Relaxed structures: NbMoCr2C2

In NbMoCr2C2, a fraction x of the Cr atoms was replaced by V. Every composition used one cell of 12 atoms with 4 of these sites, and the atoms and the lattice relaxed.

NbMoCr2C2 (P4mm), relaxed in vdW-DF3-opt1 (Quantum ESPRESSO):
{"group": "P4mm", "cell": {"a": 3.068, "c": 7.081}, "sites": [["C", "1a", 0, 0, 0.1533], ["C", "1b", 0.5, 0.5, 0.8491], ["Cr", "1a", 0, 0, 0.4236], ["Cr", "1b", 0.5, 0.5, 0.5734], ["Mo", "1b", 0.5, 0.5, 0.155], ["Nb", "1a", 0, 0, 0.8455]]}

Nb2Mo2VCr3C4 (I4mm), relaxed in PBEsol (our DFT code):
{"group": "I4mm", "cell": {"a": 4.344, "c": 14.173}, "sites": [["C", "2a", 0, 0, 0.0749], ["C", "2a", 0, 0, 0.5773], ["C", "4b", 0, 0.5, 0.4242], ["Cr", "2a", 0, 0, 0.7115], ["Cr", "4b", 0, 0.5, 0.2877], ["Mo", "4b", 0, 0.5, 0.0761], ["Nb", "2a", 0, 0, 0.4236], ["Nb", "2a", 0, 0, 0.9236], ["V", "2a", 0, 0, 0.2131]]}

Nb2Mo2VCr3C4 (I4mm), relaxed in HSE06 (our DFT code):
{"group": "I4mm", "cell": {"a": 4.352, "c": 14.111}, "sites": [["C", "2a", 0, 0, 0.0754], ["C", "2a", 0, 0, 0.5782], ["C", "4b", 0, 0.5, 0.423], ["Cr", "2a", 0, 0, 0.7119], ["Cr", "4b", 0, 0.5, 0.2875], ["Mo", "4b", 0, 0.5, 0.0754], ["Nb", "2a", 0, 0, 0.4243], ["Nb", "2a", 0, 0, 0.9254], ["V", "2a", 0, 0, 0.2131]]}

NbMoVCrC2 (P4mm), relaxed in PBEsol (our DFT code):
{"group": "P4mm", "cell": {"a": 3.084, "c": 7.112}, "sites": [["C", "1a", 0, 0, 0.1503], ["C", "1b", 0.5, 0.5, 0.8479], ["Cr", "1b", 0.5, 0.5, 0.5769], ["Mo", "1b", 0.5, 0.5, 0.1505], ["Nb", "1a", 0, 0, 0.8478], ["V", "1a", 0, 0, 0.4266]]}

NbMoVCrC2 (P4mm), relaxed in vdW-DF3-opt1 (Quantum ESPRESSO):
{"group": "P4mm", "cell": {"a": 3.093, "c": 7.124}, "sites": [["C", "1a", 0, 0, 0.1505], ["C", "1b", 0.5, 0.5, 0.8474], ["Cr", "1b", 0.5, 0.5, 0.5758], ["Mo", "1b", 0.5, 0.5, 0.1514], ["Nb", "1a", 0, 0, 0.8476], ["V", "1a", 0, 0, 0.4273]]}

NbMoVCrC2 (P4mm), relaxed in HSE06 (our DFT code):
{"group": "P4mm", "cell": {"a": 3.088, "c": 7.092}, "sites": [["C", "1a", 0, 0, 0.8462], ["C", "1b", 0.5, 0.5, 0.1513], ["Cr", "1a", 0, 0, 0.577], ["Mo", "1a", 0, 0, 0.1496], ["Nb", "1b", 0.5, 0.5, 0.8499], ["V", "1b", 0.5, 0.5, 0.4261]]}

Nb2Mo2V3CrC4 (I4mm), relaxed in PBEsol (our DFT code):
{"group": "I4mm", "cell": {"a": 4.376, "c": 14.31}, "sites": [["C", "2a", 0, 0, 0.4256], ["C", "2a", 0, 0, 0.9237], ["C", "4b", 0, 0.5, 0.0749], ["Cr", "2a", 0, 0, 0.7888], ["Mo", "2a", 0, 0, 0.0757], ["Mo", "2a", 0, 0, 0.5746], ["Nb", "4b", 0, 0.5, 0.4251], ["V", "2a", 0, 0, 0.2879], ["V", "4b", 0, 0.5, 0.2118]]}

Nb2Mo2V3CrC4 (I4mm), relaxed in HSE06 (our DFT code):
{"group": "I4mm", "cell": {"a": 4.389, "c": 14.239}, "sites": [["C", "2a", 0, 0, 0.4252], ["C", "2a", 0, 0, 0.9226], ["C", "4b", 0, 0.5, 0.0754], ["Cr", "2a", 0, 0, 0.7883], ["Mo", "2a", 0, 0, 0.0752], ["Mo", "2a", 0, 0, 0.5751], ["Nb", "4b", 0, 0.5, 0.4258], ["V", "2a", 0, 0, 0.2878], ["V", "4b", 0, 0.5, 0.2117]]}

NbMoV2C2 (P4mm), relaxed in r2SCAN (our DFT code):
{"group": "P4mm", "cell": {"a": 3.13, "c": 7.24}, "sites": [["C", "1a", 0, 0, 0.1486], ["C", "1b", 0.5, 0.5, 0.8516], ["Mo", "1b", 0.5, 0.5, 0.1511], ["Nb", "1a", 0, 0, 0.8532], ["V", "1a", 0, 0, 0.4184], ["V", "1b", 0.5, 0.5, 0.577]]}

NbMoV2C2 (P4mm), relaxed in PBEsol (our DFT code):
{"group": "P4mm", "cell": {"a": 3.105, "c": 7.219}, "sites": [["C", "1a", 0, 0, 0.1492], ["C", "1b", 0.5, 0.5, 0.8515], ["Mo", "1b", 0.5, 0.5, 0.1492], ["Nb", "1a", 0, 0, 0.8537], ["V", "1a", 0, 0, 0.4191], ["V", "1b", 0.5, 0.5, 0.5773]]}

NbMoV2C2 (P4mm), relaxed in vdW-DF3-opt1 (Quantum ESPRESSO):
{"group": "P4mm", "cell": {"a": 3.114, "c": 7.225}, "sites": [["C", "1a", 0, 0, 0.1495], ["C", "1b", 0.5, 0.5, 0.851], ["Mo", "1b", 0.5, 0.5, 0.1502], ["Nb", "1a", 0, 0, 0.8531], ["V", "1a", 0, 0, 0.4202], ["V", "1b", 0.5, 0.5, 0.5761]]}

NbMoV2C2 (P4mm), relaxed in HSE06 (our DFT code):
{"group": "P4mm", "cell": {"a": 3.114, "c": 7.18}, "sites": [["C", "1a", 0, 0, 0.8506], ["C", "1b", 0.5, 0.5, 0.1495], ["Mo", "1a", 0, 0, 0.1504], ["Nb", "1b", 0.5, 0.5, 0.8544], ["V", "1a", 0, 0, 0.5766], ["V", "1b", 0.5, 0.5, 0.4184]]}
